Relaxed structures from a DFT study of Sc on Mo's site in MoS2 (P63/mmc)

They can include metastable forms and reference structures, such as a clean host or a free molecule. Learned potentials proposed many of the starting structures, and made any amorphous part.

A periodic cell (Mo17S36Sc, charge -1), relaxed in r2SCAN+rVV10:
54
Lattice="9.5196 0 0 4.7598 8.2442 0 0 0 12.4361" pbc="T T T"
S 1.677 0.863 1.539
S 4.762 0.913 1.55
S 7.851 0.872 1.534
S 9.519 3.773 1.54
S 7.95 6.423 1.544
S 11.1 6.421 1.548
S 3.168 3.665 1.562
S 6.36 3.665 1.564
S 4.763 6.429 1.565
Mo 3.198 1.81 3.103
Mo 6.31 1.812 3.103
Sc 9.508 1.823 3.103
Mo 4.759 4.581 3.103
Mo 7.936 4.628 3.103
Mo 11.097 4.617 3.104
Mo 6.39 7.305 3.102
Mo 9.517 7.326 3.104
Mo 12.654 7.306 3.103
S 3.171 3.665 4.643
S 6.359 3.664 4.641
S 4.765 6.428 4.64
S 1.677 0.862 4.667
S 4.763 0.912 4.657
S 7.854 0.87 4.672
S 9.518 3.77 4.666
S 7.948 6.421 4.661
S 11.102 6.42 4.66
S 3.173 1.83 7.771
S 6.347 1.83 7.77
S 9.52 1.832 7.771
S 4.76 4.579 7.772
S 7.933 4.579 7.771
S 11.106 4.579 7.77
S 6.347 7.328 7.772
S 9.521 7.328 7.771
S 12.692 7.329 7.771
Mo 1.591 0.92 9.326
Mo 4.764 0.921 9.326
Mo 7.937 0.92 9.326
Mo 3.177 3.667 9.326
Mo 6.351 3.667 9.327
Mo 9.524 3.669 9.326
Mo 4.764 6.417 9.326
Mo 7.937 6.416 9.326
Mo 11.111 6.416 9.326
S 3.172 1.831 10.882
S 6.346 1.831 10.882
S 9.519 1.833 10.881
S 4.759 4.58 10.88
S 7.933 4.58 10.88
S 11.105 4.581 10.881
S 6.346 7.329 10.881
S 9.52 7.329 10.881
S 12.691 7.33 10.882

A periodic cell (Mo17S36Sc, charge -1, atomic moments summing to 1.7 μB), relaxed in r2SCAN+rVV10:
54
Lattice="9.5196 0 0 4.7598 8.2442 0 0 0 12.4361" pbc="T T T"
S 1.662 0.867 1.522
S 4.755 0.914 1.546
S 7.857 0.872 1.524
S 9.515 3.755 1.521
S 7.954 6.422 1.546
S 11.096 6.411 1.542
S 3.183 3.673 1.56
S 6.358 3.664 1.563
S 4.764 6.436 1.568
Mo 3.192 1.829 3.104
Mo 6.3 1.817 3.104
Sc 9.511 1.825 3.104
Mo 4.766 4.59 3.103
Mo 7.948 4.618 3.103
Mo 11.106 4.599 3.104
Mo 6.401 7.318 3.103
Mo 9.521 7.328 3.104
Mo 12.641 7.298 3.103
S 3.183 3.672 4.647
S 6.358 3.664 4.643
S 4.764 6.435 4.639
S 1.662 0.866 4.686
S 4.755 0.913 4.662
S 7.857 0.871 4.683
S 9.516 3.753 4.686
S 7.954 6.421 4.662
S 11.097 6.411 4.665
S 3.173 1.831 7.771
S 6.346 1.831 7.771
S 9.519 1.832 7.77
S 4.76 4.58 7.771
S 7.933 4.579 7.771
S 11.106 4.579 7.77
S 6.346 7.328 7.771
S 9.519 7.328 7.772
S 12.693 7.329 7.77
Mo 1.591 0.92 9.326
Mo 4.764 0.921 9.326
Mo 7.937 0.92 9.325
Mo 3.177 3.668 9.325
Mo 6.35 3.668 9.325
Mo 9.524 3.668 9.325
Mo 4.764 6.416 9.326
Mo 7.936 6.416 9.325
Mo 11.111 6.416 9.325
S 3.172 1.832 10.881
S 6.347 1.832 10.881
S 9.519 1.832 10.881
S 4.759 4.58 10.88
S 7.932 4.58 10.88
S 11.106 4.58 10.88
S 6.346 7.329 10.88
S 9.519 7.328 10.879
S 12.692 7.329 10.88

A periodic cell (Mo17S36Sc, charge +1, atomic moments summing to 1.7 μB), relaxed in r2SCAN+rVV10:
54
Lattice="9.5196 0 0 4.7598 8.2442 0 0 0 12.4361" pbc="T T T"
S 1.679 0.853 1.518
S 4.769 0.905 1.53
S 7.859 0.869 1.515
S 9.516 3.779 1.522
S 4.763 6.415 1.547
S 7.95 6.418 1.517
S 11.098 6.424 1.528
S 3.155 3.653 1.556
S 6.355 3.66 1.551
Mo 3.208 1.787 3.089
Mo 6.308 1.808 3.096
Sc 9.507 1.82 3.092
Mo 4.753 4.572 3.091
Mo 7.919 4.638 3.093
Mo 11.086 4.633 3.093
Mo 6.387 7.283 3.088
Mo 9.517 7.326 3.091
Mo 12.657 7.3 3.085
S 3.154 3.655 4.626
S 6.355 3.663 4.634
S 4.761 6.417 4.632
S 1.682 0.856 4.662
S 4.765 0.904 4.654
S 7.856 0.871 4.667
S 9.512 3.78 4.664
S 7.945 6.426 4.665
S 11.101 6.427 4.653
S 3.174 1.829 7.766
S 6.346 1.828 7.766
S 9.52 1.83 7.765
S 4.76 4.577 7.767
S 7.934 4.578 7.765
S 11.105 4.577 7.765
S 6.346 7.326 7.767
S 9.52 7.327 7.767
S 12.694 7.327 7.765
Mo 1.592 0.92 9.316
Mo 4.766 0.92 9.317
Mo 7.939 0.92 9.316
Mo 3.178 3.668 9.316
Mo 6.353 3.668 9.315
Mo 9.525 3.668 9.315
Mo 4.765 6.417 9.316
Mo 7.937 6.415 9.316
Mo 11.112 6.417 9.315
S 3.171 1.831 10.867
S 6.347 1.831 10.867
S 9.519 1.832 10.865
S 4.758 4.58 10.864
S 7.932 4.58 10.865
S 11.105 4.581 10.865
S 6.346 7.329 10.866
S 9.519 7.327 10.865
S 12.691 7.329 10.865

A periodic cell (Mo17S36Sc, atomic moments summing to 0.8 μB), relaxed in r2SCAN+rVV10:
54
Lattice="9.5196 0 0 4.7598 8.2442 0 0 0 12.4361" pbc="T T T"
S 1.669 0.86 1.532
S 7.852 0.868 1.534
S 9.513 3.766 1.534
S 7.956 6.422 1.542
S 11.096 6.412 1.548
S 4.756 0.916 1.555
S 3.183 3.671 1.562
S 6.361 3.663 1.564
S 4.765 6.436 1.567
Mo 3.187 1.824 3.104
Mo 6.304 1.815 3.106
Sc 9.51 1.822 3.104
Mo 4.766 4.588 3.103
Mo 7.946 4.627 3.105
Mo 11.1 4.599 3.103
Mo 6.403 7.312 3.101
Mo 9.519 7.327 3.104
Mo 12.645 7.299 3.1
S 3.182 3.673 4.645
S 6.361 3.663 4.644
S 4.764 6.436 4.639
S 1.669 0.859 4.674
S 4.755 0.914 4.654
S 7.852 0.868 4.673
S 9.513 3.765 4.674
S 7.954 6.424 4.665
S 11.098 6.413 4.658
S 3.174 1.829 7.773
S 6.346 1.829 7.773
S 9.52 1.83 7.773
S 4.76 4.578 7.774
S 7.934 4.578 7.772
S 11.106 4.578 7.771
S 6.347 7.327 7.774
S 9.52 7.328 7.774
S 12.693 7.328 7.772
Mo 1.591 0.92 9.326
Mo 4.764 0.921 9.327
Mo 7.938 0.92 9.326
Mo 3.177 3.668 9.326
Mo 6.352 3.668 9.326
Mo 9.524 3.669 9.325
Mo 4.764 6.418 9.326
Mo 7.937 6.416 9.326
Mo 11.111 6.416 9.325
S 3.171 1.832 10.88
S 6.346 1.832 10.879
S 9.518 1.833 10.878
S 4.758 4.581 10.877
S 7.932 4.581 10.878
S 11.104 4.582 10.878
S 6.346 7.33 10.879
S 9.519 7.329 10.878
S 12.69 7.33 10.878

A periodic cell (Mo17S36Sc, atomic moments summing to 2.5 μB), relaxed in r2SCAN+rVV10:
54
Lattice="9.5196 0 0 4.7598 8.2442 0 0 0 12.4361" pbc="T T T"
S 1.673 0.865 1.52
S 4.768 0.907 1.531
S 7.861 0.875 1.521
S 9.52 3.771 1.521
S 7.952 6.424 1.533
S 11.096 6.427 1.531
S 3.163 3.659 1.568
S 6.357 3.664 1.566
S 4.764 6.423 1.563
Mo 3.217 1.797 3.104
Mo 6.3 1.808 3.108
Sc 9.515 1.828 3.104
Mo 4.758 4.579 3.104
Mo 7.928 4.636 3.106
Mo 11.097 4.637 3.104
Mo 6.39 7.295 3.102
Mo 9.522 7.332 3.104
Mo 12.65 7.3 3.099
S 3.161 3.661 4.639
S 6.358 3.665 4.644
S 4.763 6.423 4.643
S 1.675 0.866 4.687
S 4.765 0.905 4.678
S 7.861 0.876 4.687
S 9.518 3.77 4.688
S 7.949 6.427 4.675
S 11.099 6.428 4.676
S 3.174 1.831 7.773
S 6.346 1.83 7.773
S 9.519 1.831 7.772
S 4.76 4.579 7.772
S 7.933 4.579 7.772
S 11.105 4.578 7.772
S 6.346 7.327 7.773
S 9.518 7.328 7.774
S 12.694 7.329 7.772
Mo 1.591 0.92 9.325
Mo 4.764 0.921 9.326
Mo 7.938 0.921 9.325
Mo 3.178 3.668 9.325
Mo 6.351 3.668 9.325
Mo 9.524 3.669 9.325
Mo 4.764 6.417 9.326
Mo 7.936 6.416 9.325
Mo 11.111 6.416 9.324
S 3.171 1.832 10.879
S 6.347 1.832 10.879
S 9.519 1.832 10.878
S 4.759 4.58 10.878
S 7.931 4.58 10.877
S 11.106 4.581 10.877
S 6.345 7.329 10.878
S 9.519 7.327 10.876
S 12.691 7.329 10.877

A periodic cell (Mo17S36Sc, charge -2, atomic moments summing to 0.8 μB), relaxed in r2SCAN+rVV10:
54
Lattice="9.5196 0 0 4.7598 8.2442 0 0 0 12.4361" pbc="T T T"
S 1.668 0.871 1.527
S 4.763 0.913 1.54
S 7.857 0.875 1.524
S 9.52 3.762 1.529
S 7.948 6.423 1.548
S 11.101 6.422 1.541
S 3.168 3.664 1.565
S 6.359 3.666 1.565
S 4.765 6.426 1.566
Mo 3.203 1.809 3.103
Mo 6.307 1.815 3.103
Sc 9.51 1.823 3.103
Mo 4.758 4.58 3.103
Mo 7.936 4.624 3.103
Mo 11.099 4.62 3.104
Mo 6.384 7.307 3.103
Mo 9.519 7.329 3.104
Mo 12.657 7.303 3.104
S 3.169 3.664 4.643
S 6.359 3.666 4.641
S 4.765 6.425 4.642
S 1.669 0.869 4.68
S 4.764 0.911 4.668
S 7.859 0.873 4.683
S 9.52 3.76 4.679
S 7.947 6.422 4.66
S 11.102 6.421 4.667
S 3.173 1.832 7.768
S 6.347 1.831 7.768
S 9.519 1.833 7.768
S 4.759 4.58 7.768
S 7.933 4.579 7.769
S 11.105 4.58 7.768
S 6.345 7.328 7.769
S 9.52 7.329 7.769
S 12.693 7.33 7.768
Mo 1.591 0.92 9.325
Mo 4.764 0.921 9.326
Mo 7.937 0.92 9.325
Mo 3.177 3.668 9.325
Mo 6.35 3.667 9.325
Mo 9.524 3.668 9.326
Mo 4.763 6.416 9.325
Mo 7.936 6.416 9.325
Mo 11.111 6.416 9.325
S 3.172 1.831 10.883
S 6.347 1.831 10.883
S 9.52 1.832 10.882
S 4.76 4.58 10.883
S 7.932 4.579 10.882
S 11.106 4.58 10.882
S 6.346 7.329 10.882
S 9.52 7.328 10.882
S 12.692 7.329 10.883

A periodic cell (Mo17S36Sc, charge -3), relaxed in r2SCAN+rVV10:
54
Lattice="9.5196 0 0 4.7598 8.2442 0 0 0 12.4361" pbc="T T T"
S 1.642 0.87 1.536
S 4.749 0.902 1.548
S 7.848 0.871 1.533
S 9.506 3.741 1.535
S 3.15 3.653 1.586
S 6.338 3.655 1.585
S 4.747 6.414 1.589
S 7.926 6.412 1.571
S 11.085 6.415 1.553
Mo 3.195 1.796 3.123
Mo 6.285 1.805 3.123
Sc 9.495 1.816 3.123
Mo 4.74 4.57 3.123
Mo 7.918 4.606 3.122
Mo 11.083 4.615 3.122
Mo 6.36 7.301 3.125
Mo 9.505 7.322 3.123
Mo 12.639 7.291 3.125
S 1.646 0.868 4.712
S 4.749 0.9 4.698
S 7.848 0.868 4.716
S 3.149 3.652 4.66
S 6.34 3.656 4.66
S 9.505 3.74 4.71
S 4.746 6.412 4.663
S 7.928 6.411 4.674
S 11.085 6.413 4.693
S 3.174 1.832 7.763
S 6.347 1.832 7.763
S 9.52 1.834 7.763
S 4.76 4.582 7.76
S 7.933 4.579 7.765
S 11.105 4.58 7.763
S 6.344 7.328 7.764
S 9.519 7.33 7.764
S 12.694 7.332 7.762
Mo 1.591 0.92 9.321
Mo 4.765 0.921 9.324
Mo 7.938 0.92 9.323
Mo 3.179 3.669 9.322
Mo 6.348 3.666 9.322
Mo 9.524 3.669 9.324
Mo 4.762 6.415 9.324
Mo 7.936 6.416 9.323
Mo 11.112 6.417 9.321
S 3.173 1.831 10.882
S 6.349 1.83 10.884
S 9.521 1.831 10.882
S 4.762 4.579 10.884
S 7.931 4.579 10.88
S 11.107 4.581 10.881
S 6.345 7.329 10.88
S 9.521 7.327 10.881
S 12.693 7.329 10.882

A periodic cell (Mo37S76Sc, charge -1), relaxed in r2SCAN+rVV10:
114
Lattice="-11.1062 -8.2442 0 1.5866 -13.7404 0 -3.1732 -5.4962 12.4361" pbc="T T T"
S -9.52 -18.193 1.546
S -4.78 -15.59 1.548
S -0.105 -12.884 1.544
S -9.524 -12.792 1.546
S -6.345 -12.821 1.544
S -7.887 -10.104 1.548
S -4.731 -10.084 1.548
S -9.407 -7.39 1.548
S -6.29 -7.349 1.549
S -3.149 -7.33 1.55
S -0.005 -7.268 1.548
S -1.592 -4.557 1.55
S -6.369 -18.334 1.566
S -1.631 -15.606 1.551
S -7.929 -15.515 1.551
S -3.218 -12.844 1.55
S -1.563 -10.084 1.565
S -11.108 -10.047 1.565
S -4.773 -4.595 1.551
Mo -6.279 -20.19 3.107
Sc -9.523 -20.15 3.105
Mo -4.78 -17.419 3.107
Mo -7.935 -17.33 3.106
Mo -3.205 -14.675 3.106
Mo -0.061 -14.689 3.106
Mo -9.522 -14.61 3.106
Mo -6.342 -14.639 3.106
Mo -11.11 -11.882 3.106
Mo -7.92 -11.915 3.106
Mo -4.772 -11.912 3.106
Mo -1.646 -11.94 3.105
Mo -9.455 -9.194 3.107
Mo -6.308 -9.176 3.107
Mo -3.149 -9.164 3.106
Mo 0 -9.083 3.106
Mo -4.732 -6.423 3.107
Mo -1.585 -6.381 3.106
Mo -3.195 -3.678 3.107
S -6.37 -18.333 4.647
S -1.562 -10.085 4.647
S -11.109 -10.048 4.648
S -7.822 -21.13 4.664
S -3.187 -18.336 4.662
S -9.52 -18.193 4.665
S -4.78 -15.59 4.664
S -1.631 -15.606 4.661
S -11.111 -15.512 4.664
S -7.929 -15.515 4.661
S -0.105 -12.883 4.667
S -9.524 -12.792 4.666
S -6.345 -12.822 4.669
S -3.218 -12.845 4.662
S -7.887 -10.105 4.664
S -4.73 -10.084 4.665
S -6.29 -7.349 4.664
S -3.149 -7.33 4.663
S -1.592 -4.557 4.663
S -11.106 -22.901 7.769
S -9.518 -20.152 7.766
S -6.344 -20.152 7.768
S -11.106 -17.403 7.768
S -7.932 -17.403 7.767
S -4.758 -17.405 7.77
S -1.585 -17.404 7.772
S -12.692 -14.655 7.772
S -9.519 -14.656 7.77
S -6.345 -14.656 7.771
S -3.171 -14.656 7.77
S -11.106 -11.907 7.771
S -7.933 -11.908 7.771
S -4.759 -11.908 7.769
S -1.586 -11.908 7.767
S -9.519 -9.16 7.769
S -6.346 -9.159 7.769
S -3.172 -9.159 7.769
S -4.758 -6.412 7.771
Mo -9.52 -23.816 9.327
Mo -11.106 -21.068 9.324
Mo -7.932 -21.069 9.325
Mo -12.693 -18.321 9.325
Mo -9.519 -18.32 9.323
Mo -6.345 -18.321 9.325
Mo -3.172 -18.321 9.328
Mo -11.106 -15.573 9.326
Mo -7.932 -15.573 9.326
Mo -4.758 -15.573 9.326
Mo -1.586 -15.572 9.328
Mo -12.692 -12.824 9.329
Mo -9.519 -12.824 9.326
Mo -6.346 -12.824 9.326
Mo -3.173 -12.824 9.325
Mo -7.933 -10.076 9.326
Mo -4.76 -10.076 9.324
Mo -6.346 -7.328 9.326
Mo -3.173 -7.328 9.326
S -11.106 -22.898 10.883
S -7.933 -22.899 10.882
S -12.692 -20.152 10.881
S -9.519 -20.151 10.879
S -6.345 -20.151 10.882
S -11.105 -17.405 10.88
S -7.932 -17.404 10.88
S -4.759 -17.404 10.883
S -1.586 -17.403 10.886
S -12.692 -14.656 10.884
S -9.519 -14.655 10.882
S -6.344 -14.656 10.882
S -3.172 -14.654 10.883
S -11.105 -11.907 10.885
S -7.932 -11.907 10.882
S -4.759 -11.907 10.881
S -6.346 -9.16 10.881
S -3.173 -9.159 10.882
S -4.759 -6.412 10.884

A periodic cell (Mo37S76Sc, atomic moments summing to 0.8 μB), relaxed in r2SCAN+rVV10:
114
Lattice="-11.1062 -8.2442 0 1.5866 -13.7404 0 -3.1732 -5.4962 12.4361" pbc="T T T"
S -9.523 -18.197 1.54
S -4.778 -15.584 1.549
S -1.637 -15.605 1.541
S -0.107 -12.883 1.54
S -9.523 -12.791 1.544
S -6.346 -12.817 1.546
S -3.224 -12.841 1.543
S -7.879 -10.102 1.544
S -4.73 -10.075 1.547
S -9.412 -7.388 1.542
S -3.151 -7.326 1.547
S -0.004 -7.261 1.548
S -6.356 -18.325 1.56
S -7.925 -15.519 1.552
S -1.56 -10.086 1.571
S -11.108 -10.037 1.57
S -6.294 -7.339 1.551
S -4.768 -4.591 1.551
S -1.588 -4.554 1.551
Mo -6.283 -20.17 3.108
Sc -9.52 -20.145 3.107
Mo -4.774 -17.415 3.107
Mo -7.924 -17.34 3.106
Mo -3.202 -14.669 3.106
Mo -0.084 -14.699 3.104
Mo -9.519 -14.609 3.106
Mo -6.34 -14.635 3.107
Mo -11.104 -11.877 3.106
Mo -7.924 -11.912 3.107
Mo -4.772 -11.903 3.107
Mo -1.668 -11.945 3.108
Mo -9.431 -9.183 3.106
Mo -6.309 -9.17 3.107
Mo -3.146 -9.158 3.107
Mo 0.017 -9.069 3.107
Mo -4.73 -6.417 3.107
Mo -1.59 -6.381 3.106
Mo -3.19 -3.671 3.107
S -1.559 -10.085 4.643
S -11.109 -10.038 4.641
S -7.828 -21.128 4.672
S -6.357 -18.323 4.653
S -3.181 -18.331 4.663
S -9.523 -18.196 4.673
S -4.778 -15.584 4.664
S -1.637 -15.604 4.671
S -11.11 -15.505 4.665
S -7.925 -15.519 4.661
S -0.109 -12.883 4.672
S -9.523 -12.791 4.668
S -6.347 -12.817 4.668
S -3.224 -12.842 4.67
S -7.88 -10.102 4.669
S -4.73 -10.075 4.667
S -6.295 -7.339 4.663
S -3.15 -7.326 4.666
S -1.588 -4.553 4.661
S -11.106 -22.901 7.771
S -9.519 -20.152 7.768
S -6.345 -20.153 7.769
S -11.105 -17.403 7.769
S -7.932 -17.403 7.769
S -4.758 -17.405 7.771
S -1.585 -17.404 7.773
S -12.692 -14.655 7.772
S -9.518 -14.656 7.771
S -6.345 -14.656 7.772
S -3.171 -14.656 7.771
S -11.106 -11.907 7.772
S -7.932 -11.908 7.772
S -4.759 -11.908 7.771
S -1.587 -11.908 7.77
S -9.519 -9.16 7.771
S -6.346 -9.16 7.77
S -3.171 -9.161 7.77
S -4.759 -6.412 7.771
Mo -9.52 -23.816 9.327
Mo -11.106 -21.069 9.325
Mo -7.933 -21.069 9.325
Mo -12.693 -18.321 9.326
Mo -9.519 -18.321 9.324
Mo -6.346 -18.321 9.324
Mo -3.173 -18.321 9.327
Mo -11.106 -15.573 9.326
Mo -7.932 -15.572 9.327
Mo -4.758 -15.573 9.326
Mo -1.586 -15.572 9.328
Mo -12.692 -12.824 9.328
Mo -9.519 -12.824 9.326
Mo -6.346 -12.824 9.327
Mo -3.173 -12.824 9.327
Mo -7.933 -10.076 9.327
Mo -4.76 -10.076 9.325
Mo -6.346 -7.328 9.325
Mo -3.173 -7.328 9.326
S -11.106 -22.898 10.883
S -7.933 -22.899 10.882
S -12.692 -20.152 10.881
S -9.519 -20.151 10.88
S -6.345 -20.151 10.88
S -11.105 -17.404 10.88
S -7.932 -17.404 10.88
S -4.759 -17.404 10.882
S -1.586 -17.404 10.884
S -12.692 -14.656 10.883
S -9.519 -14.655 10.881
S -6.344 -14.656 10.882
S -3.172 -14.655 10.883
S -11.105 -11.907 10.883
S -7.932 -11.907 10.882
S -4.759 -11.906 10.881
S -6.346 -9.159 10.881
S -3.173 -9.158 10.881
S -4.76 -6.412 10.882

A periodic cell (Mo37S76Sc, charge -2, atomic moments summing to 0.8 μB), relaxed in r2SCAN+rVV10:
114
Lattice="-11.1062 -8.2442 0 1.5866 -13.7404 0 -3.1732 -5.4962 12.4361" pbc="T T T"
S -9.52 -18.206 1.536
S -7.931 -15.525 1.55
S -0.095 -12.878 1.534
S -9.523 -12.796 1.55
S -6.345 -12.822 1.546
S -3.209 -12.843 1.549
S -7.894 -10.098 1.548
S -9.419 -7.383 1.536
S -6.3 -7.348 1.548
S -0.003 -7.277 1.548
S -6.366 -18.332 1.567
S -4.779 -15.587 1.551
S -1.624 -15.6 1.55
S -11.108 -10.051 1.566
S -4.735 -10.085 1.55
S -1.566 -10.084 1.566
S -3.151 -7.33 1.552
S -4.772 -4.595 1.552
S -1.592 -4.559 1.552
Sc -9.522 -20.15 3.107
Mo -6.284 -20.182 3.108
Mo -4.775 -17.417 3.108
Mo -7.93 -17.337 3.107
Mo -3.201 -14.673 3.107
Mo -0.052 -14.689 3.107
Mo -9.521 -14.616 3.108
Mo -6.346 -14.64 3.107
Mo -11.109 -11.886 3.108
Mo -7.919 -11.911 3.107
Mo -4.769 -11.915 3.107
Mo -1.642 -11.933 3.107
Mo -9.464 -9.193 3.107
Mo -6.313 -9.174 3.107
Mo -3.153 -9.164 3.107
Mo -0.004 -9.091 3.107
Mo -4.736 -6.425 3.108
Mo -1.583 -6.384 3.108
Mo -3.195 -3.674 3.108
S -6.366 -18.332 4.648
S -11.108 -10.052 4.649
S -1.565 -10.084 4.649
S -7.833 -21.123 4.679
S -3.185 -18.335 4.663
S -9.52 -18.207 4.679
S -4.779 -15.587 4.664
S -1.624 -15.6 4.665
S -11.109 -15.522 4.667
S -7.931 -15.525 4.665
S -0.095 -12.878 4.681
S -9.523 -12.796 4.665
S -6.346 -12.822 4.669
S -3.209 -12.843 4.665
S -7.894 -10.098 4.667
S -4.735 -10.085 4.664
S -6.3 -7.348 4.667
S -3.151 -7.33 4.663
S -1.592 -4.559 4.663
S -11.106 -22.901 7.769
S -9.519 -20.152 7.765
S -6.344 -20.151 7.768
S -11.106 -17.403 7.768
S -7.931 -17.403 7.768
S -4.758 -17.404 7.771
S -1.585 -17.404 7.773
S -12.692 -14.654 7.772
S -9.519 -14.655 7.77
S -6.345 -14.656 7.77
S -3.171 -14.656 7.771
S -11.106 -11.908 7.771
S -7.933 -11.908 7.771
S -4.759 -11.908 7.77
S -1.586 -11.907 7.768
S -9.519 -9.16 7.768
S -6.346 -9.159 7.769
S -3.172 -9.159 7.769
S -4.758 -6.411 7.772
Mo -9.519 -23.816 9.327
Mo -11.106 -21.069 9.324
Mo -7.932 -21.069 9.324
Mo -12.693 -18.321 9.326
Mo -9.519 -18.32 9.323
Mo -6.345 -18.32 9.326
Mo -3.173 -18.321 9.33
Mo -11.106 -15.573 9.327
Mo -7.932 -15.573 9.326
Mo -4.759 -15.573 9.327
Mo -1.586 -15.572 9.329
Mo -12.692 -12.824 9.33
Mo -9.519 -12.824 9.328
Mo -6.346 -12.825 9.327
Mo -3.172 -12.824 9.326
Mo -7.933 -10.076 9.326
Mo -4.76 -10.076 9.326
Mo -6.346 -7.328 9.327
Mo -3.173 -7.328 9.327
S -11.105 -22.898 10.884
S -7.932 -22.899 10.883
S -12.691 -20.152 10.883
S -9.518 -20.152 10.88
S -6.346 -20.152 10.883
S -11.105 -17.405 10.881
S -7.933 -17.404 10.881
S -4.759 -17.403 10.885
S -1.586 -17.403 10.888
S -12.692 -14.657 10.885
S -9.519 -14.656 10.884
S -6.345 -14.656 10.884
S -3.173 -14.655 10.885
S -11.105 -11.907 10.886
S -7.932 -11.907 10.883
S -4.759 -11.907 10.883
S -6.346 -9.16 10.883
S -3.173 -9.159 10.883
S -4.759 -6.412 10.886

A periodic cell (Mo37S76Sc, charge -3), relaxed in r2SCAN+rVV10:
114
Lattice="-11.1062 -8.2442 0 1.5866 -13.7404 0 -3.1732 -5.4962 12.4361" pbc="T T T"
S -7.865 -21.124 1.53
S -9.535 -18.234 1.532
S -0.096 -12.88 1.534
S -6.378 -18.34 1.577
S -4.793 -15.593 1.564
S -1.632 -15.602 1.559
S -7.95 -15.545 1.558
S -3.217 -12.85 1.558
S -9.537 -12.809 1.562
S -6.362 -12.832 1.557
S -11.123 -10.064 1.577
S -7.919 -10.1 1.557
S -4.755 -10.094 1.563
S -1.583 -10.093 1.577
S -6.327 -7.354 1.558
S -3.169 -7.34 1.563
S -0.017 -7.297 1.558
S -4.787 -4.603 1.564
S -1.607 -4.571 1.563
Sc -9.531 -20.16 3.119
Mo -6.307 -20.181 3.118
Mo -7.94 -17.357 3.118
Mo -4.787 -17.423 3.118
Mo -6.367 -14.651 3.118
Mo -3.212 -14.679 3.119
Mo -0.059 -14.698 3.119
Mo -9.536 -14.633 3.118
Mo -11.124 -11.9 3.118
Mo -7.934 -11.916 3.118
Mo -4.782 -11.928 3.118
Mo -1.653 -11.937 3.119
Mo -9.49 -9.202 3.119
Mo -6.336 -9.181 3.118
Mo -3.172 -9.173 3.118
Mo -0.023 -9.109 3.118
Mo -4.756 -6.436 3.118
Mo -1.596 -6.397 3.118
Mo -3.209 -3.679 3.118
S -7.863 -21.125 4.707
S -6.377 -18.34 4.66
S -3.2 -18.343 4.673
S -9.535 -18.233 4.705
S -4.793 -15.594 4.673
S -1.633 -15.602 4.678
S -11.123 -15.542 4.678
S -7.95 -15.546 4.678
S -3.217 -12.851 4.679
S -0.097 -12.88 4.705
S -9.537 -12.809 4.675
S -6.362 -12.832 4.679
S -11.123 -10.064 4.66
S -7.918 -10.1 4.68
S -4.754 -10.094 4.674
S -1.583 -10.093 4.659
S -6.327 -7.354 4.678
S -3.169 -7.34 4.673
S -1.607 -4.571 4.673
S -11.106 -22.901 7.773
S -9.519 -20.152 7.768
S -6.344 -20.15 7.773
S -11.107 -17.403 7.772
S -7.931 -17.404 7.772
S -4.757 -17.404 7.775
S -1.585 -17.404 7.778
S -12.693 -14.654 7.776
S -9.52 -14.655 7.774
S -6.345 -14.656 7.775
S -3.171 -14.656 7.775
S -11.106 -11.908 7.775
S -7.933 -11.908 7.775
S -4.759 -11.908 7.775
S -1.586 -11.908 7.772
S -9.52 -9.16 7.772
S -6.346 -9.159 7.774
S -3.173 -9.159 7.773
S -4.759 -6.41 7.776
Mo -9.519 -23.816 9.331
Mo -11.106 -21.069 9.328
Mo -7.932 -21.069 9.327
Mo -12.693 -18.321 9.331
Mo -9.52 -18.321 9.327
Mo -6.345 -18.32 9.332
Mo -3.173 -18.32 9.335
Mo -11.106 -15.573 9.331
Mo -7.933 -15.573 9.33
Mo -4.759 -15.572 9.332
Mo -1.585 -15.572 9.334
Mo -12.692 -12.824 9.335
Mo -9.52 -12.824 9.333
Mo -6.346 -12.825 9.332
Mo -3.172 -12.825 9.331
Mo -7.933 -10.076 9.33
Mo -4.759 -10.076 9.332
Mo -6.346 -7.327 9.332
Mo -3.173 -7.328 9.331
S -11.104 -22.899 10.889
S -7.932 -22.898 10.888
S -12.691 -20.153 10.888
S -9.518 -20.152 10.884
S -6.347 -20.152 10.888
S -11.105 -17.405 10.887
S -7.934 -17.404 10.886
S -4.759 -17.403 10.891
S -1.585 -17.403 10.895
S -12.692 -14.657 10.89
S -9.519 -14.657 10.889
S -6.346 -14.656 10.89
S -3.172 -14.655 10.891
S -11.105 -11.906 10.891
S -7.932 -11.907 10.888
S -4.759 -11.908 10.889
S -6.346 -9.159 10.888
S -3.172 -9.16 10.889
S -4.759 -6.412 10.891

A periodic cell (Mo17S36Sc, charge +1, net moment 2 μB), relaxed in HSE06:
54
Lattice="9.5196 0 0 4.7598 8.2442 0 0 0 12.4361" pbc="T T T"
S 1.682 0.856 1.532
S 4.763 0.897 1.538
S 7.855 0.867 1.534
S 9.518 3.777 1.532
S 7.948 6.42 1.535
S 11.091 6.423 1.536
S 3.154 3.65 1.575
S 6.357 3.654 1.577
S 4.759 6.421 1.576
Mo 3.221 1.783 3.093
Mo 6.289 1.791 3.094
Sc 9.513 1.825 3.093
Mo 4.752 4.572 3.092
Mo 7.933 4.645 3.093
Mo 11.089 4.644 3.091
Mo 6.402 7.29 3.091
Mo 9.52 7.328 3.092
Mo 12.631 7.294 3.09
S 4.761 0.897 4.648
S 3.152 3.654 4.609
S 6.357 3.656 4.608
S 4.757 6.422 4.607
S 7.947 6.423 4.649
S 11.092 6.425 4.647
S 1.681 0.859 4.652
S 7.852 0.87 4.651
S 9.517 3.781 4.653
S 3.176 1.829 7.784
S 6.347 1.829 7.783
S 9.522 1.83 7.782
S 4.761 4.578 7.784
S 7.935 4.579 7.783
S 11.107 4.578 7.781
S 6.348 7.327 7.784
S 9.521 7.328 7.783
S 12.695 7.328 7.783
Mo 1.592 0.92 9.316
Mo 4.765 0.92 9.317
Mo 7.939 0.92 9.315
Mo 3.177 3.667 9.315
Mo 6.353 3.667 9.315
Mo 9.525 3.668 9.313
Mo 4.765 6.417 9.315
Mo 7.938 6.416 9.315
Mo 11.111 6.416 9.313
S 3.172 1.833 10.849
S 6.348 1.833 10.847
S 9.52 1.834 10.847
S 4.76 4.581 10.846
S 7.934 4.582 10.845
S 11.105 4.583 10.846
S 6.347 7.33 10.847
S 9.521 7.329 10.846
S 12.692 7.33 10.846
